Relaxed structures: AuCu3

In AuCu3, one Cu atom in 24 was replaced by Mg, Si or As. All runs used one cell of 32 atoms, in which the atoms and the lattice relaxed.

Mg substituting for Cu in AuCu3 (Pm-3m), 1 in 24, relaxed in r2SCAN:
{"group": "P4/mmm", "cell": {"a": 7.513, "c": 7.484}, "sites": [["Au", "4j", 0.2514, 0.2514, 0], ["Au", "4k", 0.2507, 0.2507, 0.5], ["Cu", "1b", 0, 0, 0.5], ["Cu", "1c", 0.5, 0.5, 0], ["Cu", "1d", 0.5, 0.5, 0.5], ["Cu", "2e", 0, 0.5, 0.5], ["Cu", "2f", 0, 0.5, 0], ["Cu", "8s", 0, 0.2573, 0.2539], ["Cu", "8t", 0.2523, 0.5, 0.2505], ["Mg", "1a", 0, 0, 0]]}

Mg substituting for Cu in AuCu3 (Pm-3m), 1 in 24, relaxed in PBEsol:
{"group": "P4/mmm", "cell": {"a": 7.48, "c": 7.423}, "sites": [["Au", "4j", 0.2518, 0.2518, 0], ["Au", "4k", 0.2506, 0.2506, 0.5], ["Cu", "1b", 0, 0, 0.5], ["Cu", "1c", 0.5, 0.5, 0], ["Cu", "1d", 0.5, 0.5, 0.5], ["Cu", "2e", 0, 0.5, 0.5], ["Cu", "2f", 0, 0.5, 0], ["Cu", "8s", 0, 0.2571, 0.2537], ["Cu", "8t", 0.2521, 0.5, 0.2506], ["Mg", "1a", 0, 0, 0]]}

Mg substituting for Cu in AuCu3 (Pm-3m), 1 in 24, relaxed in r2SCAN+rVV10:
{"group": "P4/mmm", "cell": {"a": 7.479, "c": 7.444}, "sites": [["Au", "4j", 0.2515, 0.2515, 0], ["Au", "4k", 0.2507, 0.2507, 0.5], ["Cu", "1b", 0, 0, 0.5], ["Cu", "1c", 0.5, 0.5, 0], ["Cu", "1d", 0.5, 0.5, 0.5], ["Cu", "2e", 0, 0.5, 0.5], ["Cu", "2f", 0, 0.5, 0], ["Cu", "8s", 0, 0.257, 0.2538], ["Cu", "8t", 0.2522, 0.5, 0.2505], ["Mg", "1a", 0, 0, 0]]}

Mg substituting for Cu in AuCu3 (Pm-3m), 1 in 24, relaxed in HSE06:
{"group": "P4/mmm", "cell": {"a": 7.587, "c": 7.564}, "sites": [["Au", "4j", 0.2516, 0.2516, 0], ["Au", "4k", 0.2508, 0.2508, 0.5], ["Cu", "1b", 0, 0, 0.5], ["Cu", "1c", 0.5, 0.5, 0], ["Cu", "1d", 0.5, 0.5, 0.5], ["Cu", "2e", 0, 0.5, 0.5], ["Cu", "2f", 0, 0.5, 0], ["Cu", "8s", 0, 0.256, 0.2538], ["Cu", "8t", 0.2518, 0.5, 0.2506], ["Mg", "1a", 0, 0, 0]]}

Si substituting for Cu in AuCu3 (Pm-3m), 1 in 24, relaxed in r2SCAN:
{"group": "P4/mmm", "cell": {"a": 7.49, "c": 7.451}, "sites": [["Au", "4j", 0.2506, 0.2506, 0], ["Au", "4k", 0.2503, 0.2503, 0.5], ["Cu", "1b", 0, 0, 0.5], ["Cu", "1c", 0.5, 0.5, 0], ["Cu", "1d", 0.5, 0.5, 0.5], ["Cu", "2e", 0, 0.5, 0.5], ["Cu", "2f", 0, 0.5, 0], ["Cu", "8s", 0, 0.2478, 0.2503], ["Cu", "8t", 0.2497, 0.5, 0.2504], ["Si", "1a", 0, 0, 0]]}

Si substituting for Cu in AuCu3 (Pm-3m), 1 in 24, relaxed in PBEsol:
{"group": "P4/mmm", "cell": {"a": 7.444, "c": 7.418}, "sites": [["Au", "4j", 0.2502, 0.2502, 0], ["Au", "4k", 0.2505, 0.2505, 0.5], ["Cu", "1b", 0, 0, 0.5], ["Cu", "1c", 0.5, 0.5, 0], ["Cu", "1d", 0.5, 0.5, 0.5], ["Cu", "2e", 0, 0.5, 0.5], ["Cu", "2f", 0, 0.5, 0], ["Cu", "8s", 0, 0.2483, 0.2507], ["Cu", "8t", 0.25, 0.5, 0.2502], ["Si", "1a", 0, 0, 0]]}

Si substituting for Cu in AuCu3 (Pm-3m), 1 in 24, relaxed in r2SCAN+rVV10:
{"group": "P4/mmm", "cell": {"a": 7.452, "c": 7.423}, "sites": [["Au", "4j", 0.2505, 0.2505, 0], ["Au", "4k", 0.2504, 0.2504, 0.5], ["Cu", "1b", 0, 0, 0.5], ["Cu", "1c", 0.5, 0.5, 0], ["Cu", "1d", 0.5, 0.5, 0.5], ["Cu", "2e", 0, 0.5, 0.5], ["Cu", "2f", 0, 0.5, 0], ["Cu", "8s", 0, 0.2481, 0.2504], ["Cu", "8t", 0.2498, 0.5, 0.2503], ["Si", "1a", 0, 0, 0]]}

Si substituting for Cu in AuCu3 (Pm-3m), 1 in 24, relaxed in HSE06:
{"group": "P4/mmm", "cell": {"a": 7.555, "c": 7.539}, "sites": [["Au", "4j", 0.2499, 0.2499, 0], ["Au", "4k", 0.2508, 0.2508, 0.5], ["Cu", "1b", 0, 0, 0.5], ["Cu", "1c", 0.5, 0.5, 0], ["Cu", "1d", 0.5, 0.5, 0.5], ["Cu", "2e", 0, 0.5, 0.5], ["Cu", "2f", 0, 0.5, 0], ["Cu", "8s", 0, 0.2469, 0.2506], ["Cu", "8t", 0.249, 0.5, 0.2501], ["Si", "1a", 0, 0, 0]]}

As substituting for Cu in AuCu3 (Pm-3m), 1 in 24, relaxed in r2SCAN:
{"group": "P4/mmm", "cell": {"a": 7.536, "c": 7.45}, "sites": [["As", "1a", 0, 0, 0], ["Au", "4j", 0.2572, 0.2572, 0], ["Au", "4k", 0.2491, 0.2491, 0.5], ["Cu", "1b", 0, 0, 0.5], ["Cu", "1c", 0.5, 0.5, 0], ["Cu", "1d", 0.5, 0.5, 0.5], ["Cu", "2e", 0, 0.5, 0.5], ["Cu", "2f", 0, 0.5, 0], ["Cu", "8s", 0, 0.2548, 0.251], ["Cu", "8t", 0.2497, 0.5, 0.2538]]}

As substituting for Cu in AuCu3 (Pm-3m), 1 in 24, relaxed in PBEsol:
{"group": "P4/mmm", "cell": {"a": 7.487, "c": 7.415}, "sites": [["As", "1a", 0, 0, 0], ["Au", "4j", 0.2565, 0.2565, 0], ["Au", "4k", 0.2494, 0.2494, 0.5], ["Cu", "1b", 0, 0, 0.5], ["Cu", "1c", 0.5, 0.5, 0], ["Cu", "1d", 0.5, 0.5, 0.5], ["Cu", "2e", 0, 0.5, 0.5], ["Cu", "2f", 0, 0.5, 0], ["Cu", "8s", 0, 0.2541, 0.251], ["Cu", "8t", 0.25, 0.5, 0.2534]]}

As substituting for Cu in AuCu3 (Pm-3m), 1 in 24, relaxed in r2SCAN+rVV10:
{"group": "P4/mmm", "cell": {"a": 7.499, "c": 7.418}, "sites": [["As", "1a", 0, 0, 0], ["Au", "4j", 0.257, 0.257, 0], ["Au", "4k", 0.2491, 0.2491, 0.5], ["Cu", "1b", 0, 0, 0.5], ["Cu", "1c", 0.5, 0.5, 0], ["Cu", "1d", 0.5, 0.5, 0.5], ["Cu", "2e", 0, 0.5, 0.5], ["Cu", "2f", 0, 0.5, 0], ["Cu", "8s", 0, 0.2546, 0.2509], ["Cu", "8t", 0.2498, 0.5, 0.2537]]}

As substituting for Cu in AuCu3 (Pm-3m), 1 in 24, relaxed in HSE06:
{"group": "P4/mmm", "cell": {"a": 7.604, "c": 7.527}, "sites": [["As", "1a", 0, 0, 0], ["Au", "4j", 0.2571, 0.2571, 0], ["Au", "4k", 0.2494, 0.2494, 0.5], ["Cu", "1b", 0, 0, 0.5], ["Cu", "1c", 0.5, 0.5, 0], ["Cu", "1d", 0.5, 0.5, 0.5], ["Cu", "2e", 0, 0.5, 0.5], ["Cu", "2f", 0, 0.5, 0], ["Cu", "8s", 0, 0.2518, 0.2504], ["Cu", "8t", 0.2483, 0.5, 0.2538]]}

As substituting for Cu in AuCu3 (Pm-3m), 1 in 24, relaxed in HSE03:
{"group": "P4/mmm", "cell": {"a": 7.613, "c": 7.526}, "sites": [["As", "1a", 0, 0, 0], ["Au", "4j", 0.257, 0.257, 0], ["Au", "4k", 0.2494, 0.2494, 0.5], ["Cu", "1b", 0, 0, 0.5], ["Cu", "1c", 0.5, 0.5, 0], ["Cu", "1d", 0.5, 0.5, 0.5], ["Cu", "2e", 0, 0.5, 0.5], ["Cu", "2f", 0, 0.5, 0], ["Cu", "8s", 0, 0.2521, 0.2505], ["Cu", "8t", 0.2486, 0.5, 0.2538]]}
